Relaxed structures: Ru3CoAl4

In Ru3CoAl4, every Co atom was replaced by Ni, Cu or Rh. Each began in the structure of Ru3CoAl4, and the atoms and the lattice relaxed within its symmetry.

Ru3CoAl4 (Cmmm), relaxed in r2SCAN (VASP):
{"group": "Cmmm", "cell": {"a": 5.892, "b": 11.791, "c": 2.954}, "sites": [["Al", "8p", 0.2459, 0.1225, 0], ["Co", "2d", 0, 0, 0.5], ["Ru", "2c", 0, 0.5, 0.5], ["Ru", "4j", 0, 0.2485, 0.5]]}

Ru3CoAl4 (Cmmm), relaxed in PBEsol (VASP):
{"group": "Cmmm", "cell": {"a": 5.888, "b": 11.759, "c": 2.948}, "sites": [["Al", "8p", 0.2452, 0.1225, 0], ["Co", "2d", 0, 0, 0.5], ["Ru", "2c", 0, 0.5, 0.5], ["Ru", "4j", 0, 0.2492, 0.5]]}

Ru3CoAl4 (Cmmm), relaxed in r2SCAN-L (VASP):
{"group": "Cmmm", "cell": {"a": 5.907, "b": 11.822, "c": 2.962}, "sites": [["Al", "8p", 0.2451, 0.1222, 0], ["Co", "2d", 0, 0, 0.5], ["Ru", "2c", 0, 0.5, 0.5], ["Ru", "4j", 0, 0.2488, 0.5]]}

Ru3NiAl4 (Cmmm), relaxed in PBEsol (VASP):
{"group": "Cmmm", "cell": {"a": 5.865, "b": 11.726, "c": 2.993}, "sites": [["Al", "8p", 0.2475, 0.375, 0], ["Ni", "2d", 0, 0, 0.5], ["Ru", "2c", 0, 0.5, 0.5], ["Ru", "4j", 0, 0.2446, 0.5]]}

Ru3NiAl4 (Cmmm), relaxed in r2SCAN-L (VASP):
{"group": "Cmmm", "cell": {"a": 5.888, "b": 11.768, "c": 3.011}, "sites": [["Al", "8p", 0.247, 0.3749, 0], ["Ni", "2d", 0, 0, 0.5], ["Ru", "2c", 0, 0.5, 0.5], ["Ru", "4j", 0, 0.244, 0.5]]}

Ru3CuAl4 (Cmmm), relaxed in PBEsol (VASP):
{"group": "Cmmm", "cell": {"a": 5.961, "b": 11.67, "c": 3.03}, "sites": [["Al", "8p", 0.2344, 0.3697, 0], ["Cu", "2d", 0, 0, 0.5], ["Ru", "2c", 0, 0.5, 0.5], ["Ru", "4j", 0, 0.2378, 0.5]]}

Ru3CuAl4 (Cmmm), relaxed in r2SCAN-L (VASP):
{"group": "Cmmm", "cell": {"a": 5.988, "b": 11.714, "c": 3.05}, "sites": [["Al", "8p", 0.2333, 0.3692, 0], ["Cu", "2d", 0, 0, 0.5], ["Ru", "2c", 0, 0.5, 0.5], ["Ru", "4j", 0, 0.2372, 0.5]]}

Ru3RhAl4 (Cmmm), relaxed in r2SCAN (VASP):
{"group": "Cmmm", "cell": {"a": 5.968, "b": 11.931, "c": 2.975}, "sites": [["Al", "8p", 0.2465, 0.3743, 0], ["Rh", "2d", 0, 0, 0.5], ["Ru", "2c", 0, 0.5, 0.5], ["Ru", "4j", 0, 0.2485, 0.5]]}

Ru3RhAl4 (Cmmm), relaxed in PBEsol (VASP):
{"group": "Cmmm", "cell": {"a": 5.96, "b": 11.902, "c": 2.967}, "sites": [["Al", "8p", 0.2473, 0.3744, 0], ["Rh", "2d", 0, 0, 0.5], ["Ru", "2c", 0, 0.5, 0.5], ["Ru", "4j", 0, 0.2489, 0.5]]}

Ru3RhAl4 (Cmmm), relaxed in r2SCAN-L (VASP):
{"group": "Cmmm", "cell": {"a": 5.986, "b": 11.97, "c": 2.985}, "sites": [["Al", "8p", 0.2465, 0.3742, 0], ["Rh", "2d", 0, 0, 0.5], ["Ru", "2c", 0, 0.5, 0.5], ["Ru", "4j", 0, 0.2484, 0.5]]}
